Crystal record: W2NbAl (P42/mmc)

This crystal was modelled from W2MoAl (P42/mmc) by replacing Mo by Nb.

The geometry is from r2SCAN (our DFT code, 500 eV cutoff) under symmetry constraints. Values from PBEsol (our DFT code) follow a separate relaxation.

Computing times, on virtual CPUs of a shared AMD EPYC server
Method | k-points | One run
r2SCAN (our DFT code) | 7×7×7 | 45 s on 1 CPU
PBEsol (our DFT code) | 7×7×7 | 23 s on 1 CPU
SCAN (GPAW) | 7×7×7 | not given
TM (VASP) | 7×7×7 | not given
HSE06 (our DFT code) | 6×6×6 | 57 s on 4 CPUs
HISS (our DFT code) | 6×6×6 | 59 s on 4 CPUs
One run is the wall time to compute the 8-atom cell from scratch, at fixed geometry with those k-points, plus any analysis of its bands, orbitals and charges, which differs between methods.

The resistivity is only the part that phonons cause in a perfect, ordered crystal, by the Boltzmann equation with harmonic phonons and no thermal expansion. In tests, half of 74 compounds measured 1.1 to 2 times r2SCAN's value, or 1.2 to 2.1 times PBEsol's, in part from their defects. A quarter measured more, carbides often several times as much, and a few about a third less than was computed. Spin-orbit coupling is left out, and can matter with W: in tests with Ta, W, Re, Ir and Pt, leaving it out put the resistivity 4 to 36% low. The mean over directions is the inverse of the mean conductivity, and is near a polycrystal's value.

The crystal is tetragonal (P42/mmc). Its primitive cell in JSON:
{"lattice_angstrom": [[5.0601, 0.0, 0.0], [0.0, 5.0601, 0.0], [0.0, 0.0, 4.9756]], "species": ["Al", "Al", "Nb", "Nb", "W", "W", "W", "W"], "fractional": [[0.0, 0.5, 0.0], [0.5, 0.0, 0.5], [0.5, 0.5, 0.25], [0.5, 0.5, 0.75], [0.2501, 0.0, 0.0], [0.7499, 0.0, 0.0], [0.0, 0.2501, 0.5], [0.0, 0.7499, 0.5]]}

Method | Formation energy (eV/atom) | Volume per atom (Å³) | Resistivity from phonons at 300 K (mean over directions), in μΩ cm | Bulk modulus (GPa)
r2SCAN | −0.164 | 15.92 | 52.9 | n/a
PBEsol | −0.144 | 15.70 | 52.5 | 237

It has no band gap in r2SCAN, and the states at the Fermi level are mainly W d and Nb d. It has none in HSE06 or HISS either.

At 0 K, r2SCAN finds no imaginary vibration in a supercell of 96 atoms.